Computed properties of C12H10I2ZnN2O4 (P-1)

This crystal was derived from C12H10Cl2HgN2O4 (P-1) by replacing Hg by Zn, then replacing Cl by I.

Method
Structure relaxed by HSE06+D3 in the program VASP. Also run on that structure: G0W0@r2SCAN (VASP).

Computing times, on virtual CPUs of a shared AMD EPYC server
Method | k-points | One run
HSE06+D3 (VASP) | 4×2×1 | not given
r2SCAN+D3(BJ) (our DFT code) | 6×3×2 | 1.7 min on 1 CPU
r2SCAN+rVV10 (VASP) | 6×3×2 | not given
DD-RSH-CAM (our DFT code) | 3×2×1 | 72 s on 1 CPU
G0W0@r2SCAN (VASP) | 4×2×1 | not given
evGW0@r2SCAN (VASP) | 4×2×1 | not given
One run is the wall time to compute the 31-atom cell from scratch, at fixed geometry with those k-points, plus any analysis of its bands, orbitals and charges, which differs between methods. One run of DD-RSH-CAM (our DFT code) leaves out the run for its permittivity. Semilocal runs correct the energies, forces and stresses of HSE06+D3 (VASP) for a coarse k-mesh, and a single run's time leaves them out.

An atom moved by 0.9 Å as the cell relaxed, so its bonds may not be those that it was built with. The cell's proportions changed by 33% as it relaxed. The G0W0@r2SCAN gap is rough, as its basis and k-mesh aren't fully converged. Spin-orbit coupling is left out of the properties listed below, though the crystal holds I. HSE06+D3 (VASP): In tests on layered crystals, this functional mostly had a layer's own lattice within 1%, but put the layers 2 to 3% too far apart. The HSE06+D3 k-mesh is coarse, which can put its gap about 0.1 eV off.

Structure
The crystal is triclinic, P-1 (No. 2), with a = 4.007 Å, b = 7.395 Å, c = 13.251 Å, α = 103.2°, β = 90.6°, γ = 91.3°. Its sites are H 2i (0.423, 0.571, 0.3956), 2i (0.543, 0.358, 0.2268), 2i (0.721, 0.496, 0.0794), 2i (0.572, 0.033, 0.2767), 2i (0.993, 0.158, 0.0400); C 2i (0.486, 0.625, 0.3289), 2i (0.555, 0.507, 0.2344), 2i (0.651, 0.583, 0.1529), 2i (0.340, 0.224, 0.8323), 2i (0.215, 0.127, 0.9102), 2i (0.428, 0.117, 0.7365); N 2i (0.504, 0.190, 0.6568); O 2i (0.792, 0.044, 0.1058), 2i (0.103, 0.235, 0.9948); I 2i (0.033, 0.221, 0.4358); Zn 1f (1/2, 0, 1/2).

Stability
At 0 K, rVV10 in our DFT code finds no imaginary vibration at the zone centre.

Properties
Method | Band gap (eV) | Volume per atom (Å³)
HSE06+D3 | 2.41 | 12.33
G0W0@r2SCAN | 3.89 | n/a

In HSE06+D3 the gap is indirect; the valence edge is mainly I p; the conduction edge is mainly C p. The self-consistent evGW0@r2SCAN in the program VASP gives a band gap of 4.24 eV. LDA in the program GPAW disagrees on the band gap, giving 1.32 eV. Local-orbital vdW-DF-C09 in the program SIESTA disagrees on the band gap, giving 1.37 eV. The machine-learned potential MACE-MPA-0+D3(BJ) has no result, as it relaxes the crystal to another structure.